Relaxed structures: NbMnAu2

One point defect at a time was put into NbMnAu2: Au vacancy; Nb interstitial; B interstitial. The perfect cell has 32 atoms. Its lattice was held, and the atoms relaxed.

A neutral Au vacancy in NbMnAu2 (P4/mmm), 32-atom cell, spin-polarized, relaxed in PBEsol:
31
Lattice="-5.6771 5.6771 0 5.6771 5.6771 0 -2.8386 0 -7.9962" pbc="T T T"
Nb -2.821 0.023 -7.966
Nb -5.671 2.838 -7.985
Nb -2.821 2.815 -7.966
Nb -0.022 2.82 -7.971
Nb -5.699 5.696 -7.971
Nb -2.84 5.672 -7.989
Nb 0.006 5.678 -7.985
Nb -2.84 8.521 -7.989
Au -1.419 4.215 -5.899
Au -4.258 4.259 -5.886
Au 1.419 4.257 -5.886
Au -4.302 7.096 -5.901
Au -1.421 7.096 -5.893
Au 1.461 7.096 -5.896
Au -1.419 9.978 -5.9
Mn -2.813 2.815 -4.036
Mn -0.027 2.816 -4.038
Mn -5.704 5.7 -4.038
Mn -2.832 5.68 -4.002
Mn -0.006 5.68 -3.999
Mn 2.864 5.701 -4.036
Mn -2.832 8.513 -4.002
Mn -0.006 8.513 -3.999
Au -1.418 1.419 -2.121
Au -1.419 4.249 -2.091
Au -4.257 4.259 -2.091
Au 1.42 4.256 -2.091
Au -4.266 7.096 -2.114
Au -1.42 7.096 -2.091
Au 1.428 7.096 -2.105
Au -1.419 9.943 -2.091

A neutral Nb interstitial in NbMnAu2 (P4/mmm), 32-atom cell, spin-polarized, relaxed in PBEsol (doubtful):
33
Lattice="-5.6771 5.6771 0 5.6771 5.6771 0 -2.8386 0 -7.9962" pbc="T T T"
Nb -5.733 5.649 -7.879
Nb -0.056 5.619 -7.879
Nb -0.113 2.796 -7.818
Nb -2.885 5.553 -7.812
Nb 2.792 5.716 -7.812
Nb -2.884 8.473 -7.841
Nb 0.03 8.473 -7.825
Mn -2.871 2.796 -6.484
Au 1.442 4.155 -5.756
Au -4.235 7.113 -5.756
Au -1.519 7.103 -5.782
Au -1.519 9.842 -5.782
Au -4.529 4.415 -5.668
Au 1.148 6.853 -5.668
Au -1.224 1.19 -5.624
Au -1.224 4.401 -5.624
Nb -2.933 2.796 -3.96
Mn -2.881 5.595 -3.944
Mn 2.796 5.673 -3.944
Mn -0.039 8.473 -3.853
Mn -0.053 2.796 -3.802
Mn -2.821 8.473 -3.837
Mn -5.733 5.573 -3.713
Mn -0.056 5.696 -3.713
Au 1.505 4.314 -2.076
Au -4.172 6.954 -2.076
Au -1.591 1.263 -2.032
Au -1.591 4.328 -2.032
Au -4.336 4.176 -1.881
Au -1.432 7.093 -1.879
Au 1.341 7.093 -1.881
Au -1.432 9.852 -1.879
Nb -0.028 2.796 -0.515

A neutral B interstitial in NbMnAu2 (P4/mmm), 32-atom cell, spin-polarized, relaxed in PBEsol:
{"group": "C2/m", "cell": {"a": 11.354, "b": 11.354, "c": 8.485, "beta": 109.54}, "sites": [["Au", "4i", 0.0579, 0.5, 0.7334], ["Au", "4i", 0.0667, 0, 0.7637], ["Au", "4i", 0.1903, 0.5, 0.2629], ["Au", "4i", 0.1906, 0, 0.2614], ["Au", "8j", 0.059, 0.2503, 0.7363], ["Au", "8j", 0.1905, 0.2505, 0.2616], ["B", "2c", 0, 0, 0.5], ["Mn", "8j", 0.1263, 0.3743, 0.5004], ["Mn", "8j", 0.1289, 0.1285, 0.4997], ["Nb", "4g", 0, 0.1287, 0], ["Nb", "4g", 0, 0.3768, 0], ["Nb", "8j", 0.2464, 0.3741, 0.9966]]}
